Cu6Cr2O8BrCl (P4mm)

Cu6Cr2O8BrCl was built from Ag3CrO4Cl (P4/nmm) by replacing 50% of the Cl by Br in an ordered pattern, then replacing Ag by Cu.

Method
The geometry is from LDA (Quantum ESPRESSO, 50 Ry cutoff) under symmetry constraints. Values from the machine-learned potential PET-OMat-S and PBE (VASP) follow a separate relaxation.

Computing times, on virtual CPUs of a shared server
Method | k-points | One run
LDA (Quantum ESPRESSO) | 5×5×7 | 4.5 min on 8 CPUs
PBE (VASP) | 5×5×7 | not given
PET-OMat-S | n/a | under 1 s on 1 CPU
One run is the wall time to compute the 18-atom cell from scratch, at fixed geometry with those k-points, plus any analysis of its bands, orbitals and charges, which differs between methods.

The properties listed below are for a state with no moment on Cr. The formation energy's elemental references include the Br2 molecule. The density of states is a broadened average over interpolated bands, and can be 20% or more from the value at the Fermi level itself.

Structure
{"space_group": "P4mm (No. 99)", "abc_angstrom": [6.614, 6.614, 4.813], "angles": [90, 90, 90], "sites": [["O", "4f", 0.1995, 0.5, 0.2251], ["O", "4e", 0, 0.3034, 0.7764], ["Br", "1a", 0, 0, 0.3043], ["Cl", "1b", 0.5, 0.5, 0.6895], ["Cr", "2c", 0, 0.5, 0.0025], ["Cu", "1b", 0.5, 0.5, 0.1514], ["Cu", "4d", 0.2544, 0.2544, 0.5046], ["Cu", "1a", 0, 0, 0.8252]]}

Properties
Formation energy (eV/atom): LDA gives −1.147, PBE gives −0.944
Volume per atom (Å³): LDA gives 11.70, PET-OMat-S gives 12.59, PBE gives 12.95
Bulk modulus (GPa): PET-OMat-S gives 122
Density of states within 0.4 eV of E_F (states/eV per atom): LDA gives 0.36

It has no band gap in LDA, and the states at the Fermi level are mainly Cu d and Cr d.

Stability
At 0 K, PET-OMat-S finds it unstable, with imaginary vibration at the zone centre (down to 55i cm⁻¹).